Computed properties of Sn3Si5C6Ge2 (P3m1)

The starting structure is that of SiC (P6_3mc), with 1/4 of the C replaced by Ge and 3/8 of the Si replaced by Sn in one ordered arrangement.

We optimised the atoms and lattice with plane-wave r2SCAN+rVV10 in VASP, keeping the symmetry. For comparison we relaxed it with rev-vdW-DF2 (VASP).

Computing times, on virtual CPUs of a shared Intel Xeon server
Method | k-points | One run
r2SCAN+rVV10 (VASP) | 11×11×1 | 3.8 min on 4 CPUs
rev-vdW-DF2 (VASP) | 11×11×1 | 3.1 min on 12 CPUs
TM (VASP) | 11×11×1 | 32 min on 2 CPUs
r2SCAN (VASP) | 11×11×1 | 23 min on 1 CPU
HSE06 (VASP) | 10×10×1 | 27 min on 16 CPUs
One run is the wall time to compute the 16-atom cell from scratch, at fixed geometry with those k-points, plus any analysis of its bands, orbitals and charges, which differs between methods. HSE06 (VASP) takes its exact exchange from every second k-point along each axis.

A machine-learned potential finds that this structure, once disturbed, distorts and gains at least 17 meV per atom. The formation energy's elemental references include diamond-cubic C. The density of states is a broadened average over interpolated bands, and can be 20% or more from the value at the Fermi level itself.

The crystal is trigonal (P3m1). Its primitive cell in extended XYZ format, in Å:
16
Lattice="1.6425 -2.8448 0 1.6425 2.8448 0 0 0 25.5635" pbc="T T T"
C 1.642 -0.948 9.344
C 0 0 6.333
C 0 0 25.339
C 1.642 -0.948 22.847
C 0 0 20.356
C 0 0 11.764
Si 1.642 -0.948 11.241
Si 0 0 1.646
Si 1.642 -0.948 24.714
Si 1.642 0.948 19.726
Si 0 0 22.217
Ge 1.642 0.948 2.871
Ge 1.642 0.948 17.253
Sn 1.642 0.948 5.498
Sn 0 0 8.526
Sn 0 0 14.058

Property | r2SCAN+rVV10 | rev-vdW-DF2
Formation energy (eV/atom) | 0.331 | 0.349
Volume per atom (Å³) | 14.93 | 15.14
Density of states within 0.4 eV of E_F (states/eV per atom) | 0.12 | 0.16

It has no band gap in r2SCAN+rVV10. It has none in HSE06 either.

In r2SCAN+rVV10 it is unstable against its elements.